Relaxed structures: RbGaBr6

In RbGaBr6, one Br atom in 18 (site 3 of 6) was replaced by S or Te. All runs used one cell of 24 atoms, in which the atoms and the lattice relaxed.

RbGaBr6 (P1), relaxed in PBEsol:
24
Lattice="-7.7629 -2.265 5.9294 1.6381 -6.3612 7.8326 0.9027 6.9439 7.6402" pbc="T T T"
Br -0.983 0.667 3.299
Br -4.114 -0.973 4.665
Br 0.478 -2.782 6.506
Rb -1.646 -0.047 7.005
Br -4.857 -1.935 8.058
Br -1.103 -3.561 8.179
Br 1.165 -0.231 9.263
Br -6.221 1.37 9.352
Ga -4.904 -0.536 9.922
Br -2.843 -4.43 10.051
Br -2.723 0.106 10.433
Ga -1.525 -6.336 10.621
Br -0.199 3.074 10.557
Ga 1.118 1.168 11.127
Br -5.855 -1.534 11.799
Br -4.641 2.458 12.942
Br 0.167 0.17 13.003
Rb -6.03 -8.112 13.633
Br -1.262 -3.343 13.64
Rb -3.387 -0.608 14.14
Br -6.222 1.678 14.614
Br -2.844 -4.122 15.313
Br -0.576 -0.792 16.397
Br -4.464 -0.454 17.567

S substituting for Br (site 3 of 6) in RbGaBr6 (P1), 1 in 18, spin-polarized, relaxed in PBEsol:
24
Lattice="-8.1515 -2.4589 5.5526 1.1607 -6.3596 6.8114 1.0144 8.0096 7.4417" pbc="T T T"
Br -0.995 0.539 3.288
Br -4.049 -1.543 3.941
Br 0.519 -2.166 6.42
Rb -2.144 0.118 6.56
Br -1.285 -3.325 7.553
Br -5.095 -1.779 7.596
Br -3.266 -4.753 8.737
Br -6.745 1.409 8.867
Br -0.496 3.899 8.94
Ga -1.807 -6.636 9.092
Br 0.468 0.244 9.156
Ga -5.306 -0.391 9.462
Br -3.184 0.457 9.946
Ga 0.513 2.238 10.32
Br -6.186 -1.422 11.346
Br -4.543 3.622 12.221
Br -2.21 -3.019 12.323
Br -0.762 2.253 12.31
Rb -6.757 -8.173 12.395
Br -6.391 2.515 13.275
Rb -3.635 0.043 13.364
Br -3.829 -3.91 13.891
S -0.454 0.326 14.608
Br -5.439 0.363 16.41

Te substituting for Br (site 3 of 6) in RbGaBr6 (P1), 1 in 18, spin-polarized, relaxed in PBEsol:
24
Lattice="-7.4826 -2.3147 5.8003 1.7015 -6.4064 7.8626 1.1057 7.2316 7.8384" pbc="T T T"
Br -0.847 0.429 3.096
Br -4 -0.66 4.813
Br 0.791 -2.603 6.623
Rb -1.436 0.017 7.001
Br -4.512 -1.834 8.119
Br -0.82 -3.523 8.235
Br -6.005 1.489 9.245
Br 1.335 -0.009 9.482
Ga -4.647 -0.352 9.907
Br -2.555 -4.478 10.004
Br -2.494 0.394 10.42
Ga -1.392 -6.543 10.555
Br 0.113 3.259 11.015
Ga 1.426 1.305 11.401
Br -5.589 -1.315 11.808
Br -4.513 2.615 12.897
Br 0.58 0.293 13.333
Rb -5.487 -7.981 13.491
Br -0.948 -3.302 13.575
Rb -3.024 -0.397 13.954
Br -5.899 1.841 14.737
Br -2.546 -4.051 15.235
Te -0.587 -1.155 16.685
Br -3.812 -0.393 17.56
